Relaxed structures: LaNi2Ge2

In LaNi2Ge2 at 8 GPa, every Ni atom was replaced by Co, Cu, Rh or Pt. Each began in the structure of LaNi2Ge2, and the atoms and the lattice relaxed at 8 GPa within its symmetry.

LaCo2Ge2 (I4/mmm), at 8 GPa, relaxed in LDA (Quantum ESPRESSO):
{"group": "I4/mmm", "cell": {"a": 3.903, "c": 10.007}, "sites": [["Co", "4d", 0, 0.5, 0.25], ["Ge", "4e", 0, 0, 0.367], ["La", "2a", 0, 0, 0]]}

LaCu2Ge2 (I4/mmm), at 8 GPa, relaxed in LDA (Quantum ESPRESSO):
{"group": "I4/mmm", "cell": {"a": 4.056, "c": 9.758}, "sites": [["Cu", "4d", 0, 0.5, 0.25], ["Ge", "4e", 0, 0, 0.375], ["La", "2a", 0, 0, 0]]}

LaRh2Ge2 (I4/mmm), at 8 GPa, relaxed in LDA (Quantum ESPRESSO):
{"group": "I4/mmm", "cell": {"a": 4.062, "c": 10.254}, "sites": [["Ge", "4e", 0, 0, 0.3761], ["La", "2a", 0, 0, 0], ["Rh", "4d", 0, 0.5, 0.25]]}

LaPt2Ge2 (I4/mmm), at 8 GPa, relaxed in LDA (Quantum ESPRESSO):
{"group": "I4/mmm", "cell": {"a": 4.236, "c": 9.894}, "sites": [["Ge", "4e", 0, 0, 0.3782], ["La", "2a", 0, 0, 0], ["Pt", "4d", 0, 0.5, 0.25]]}
